Computed properties of Pb2ZnSe2Te (P-3m1)

Pb2ZnSe2Te was built from Cd2ZnSe2Te (P-3m1; itself made from CdSe by substitution) by replacing Cd by Pb.

VASP relaxed the cell in r2SCAN, with PBE PAW potentials (Zn, Se, Te, Pb_d), a 450 eV cutoff, Gaussian smearing of 0.1 eV. That geometry also served for all-electron PBE (FLEUR). A copy was also relaxed with PBEsol (GPAW) and the machine-learned potential PET-OMat-S.

Computing times, on virtual CPUs of a shared server
Method | k-points | One run
r2SCAN (VASP) | 11×11×4 | not given
r2SCAN (GPAW) | 11×11×4 | 4.3 min on 8 CPUs
PBEsol (GPAW) | 11×11×4 | 4.8 min on 2 CPUs
PBE (FLEUR) | 11×11×4 | not given
PET-OMat-S | n/a | under 1 s on 1 CPU
One run is the wall time to compute the 6-atom cell from scratch, at fixed geometry with those k-points, plus any analysis of its bands, orbitals and charges, which differs between methods.

A machine-learned potential finds that this structure, once disturbed, distorts and gains at least 76 meV per atom. The density of states is a broadened average over interpolated bands, and can be 20% or more from the value at the Fermi level itself. Spin-orbit coupling is left out of the properties listed below, though the crystal holds Pb and Te.

The crystal is trigonal (P-3m1). Its primitive cell in extended XYZ format, in Å:
6
Lattice="4.2233 0 0 -2.1117 3.6575 0 0 0 10.5806" pbc="T T T"
Zn 0 0 5.29
Se 2.112 1.219 6.647
Se 0 2.438 3.933
Pb 0 2.438 8.52
Pb 2.112 1.219 2.061
Te 0 0 0

At 0 K, PET-OMat-S finds it unstable against strain.

Property | Method and value
Band gap (eV) | r2SCAN gives 0.05, PBEsol gives 0.00, PBE gives 0.00
Formation energy (eV/atom) | r2SCAN gives −0.488, PBEsol gives −0.367, PET-OMat-S gives −0.401
Volume per atom (Å³) | r2SCAN gives 27.24, PBEsol gives 26.12, PET-OMat-S gives 27.76
Density of states at E_F (states/eV per atom) | PBEsol gives 0.05, PBE gives 0.03